Relaxed structures: Pb2SSe

In Pb2SSe, every Pb atom was replaced by Cd or Sn. Each began in the structure of Pb2SSe, and the atoms and the lattice relaxed within its symmetry.

Pb2SSe (R-3m), relaxed in AM05 (VASP):
{"group": "R-3m", "cell": {"a": 4.258, "c": 20.858}, "sites": [["Pb", "6c", 0, 0, 0.2468], ["S", "3b", 0, 0, 0.5], ["Se", "3a", 0, 0, 0]]}

Pb2SSe (R-3m), relaxed in rSCAN (VASP):
{"group": "R-3m", "cell": {"a": 4.284, "c": 20.968}, "sites": [["Pb", "6c", 0, 0, 0.2468], ["S", "3b", 0, 0, 0.5], ["Se", "3a", 0, 0, 0]]}

Cd2SSe (R-3m), relaxed in AM05 (VASP):
{"group": "R-3m", "cell": {"a": 3.911, "c": 19.201}, "sites": [["Cd", "6c", 0, 0, 0.2468], ["S", "3b", 0, 0, 0.5], ["Se", "3a", 0, 0, 0]]}

Sn2SSe (R-3m), relaxed in AM05 (VASP):
{"group": "R-3m", "cell": {"a": 4.146, "c": 20.266}, "sites": [["S", "3b", 0, 0, 0.5], ["Se", "3a", 0, 0, 0], ["Sn", "6c", 0, 0, 0.2465]]}

Sn2SSe (R-3m), relaxed in rSCAN (VASP):
{"group": "R-3m", "cell": {"a": 4.179, "c": 20.431}, "sites": [["S", "3b", 0, 0, 0.5], ["Se", "3a", 0, 0, 0], ["Sn", "6c", 0, 0, 0.2466]]}

Sn2SSe (R-3m), held on the lattice of Pb2SSe, relaxed in r2SCAN (VASP):
{"group": "R-3m", "cell": {"a": 4.297, "c": 21.043}, "sites": [["S", "3b", 0, 0, 0.5], ["Se", "3a", 0, 0, 0], ["Sn", "6c", 0, 0, 0.2469]]}

Sn2SSe (R-3m), held on the lattice of Pb2SSe, relaxed in AM05 (VASP):
{"group": "R-3m", "cell": {"a": 4.258, "c": 20.856}, "sites": [["S", "3b", 0, 0, 0.5], ["Se", "3a", 0, 0, 0], ["Sn", "6c", 0, 0, 0.2467]]}
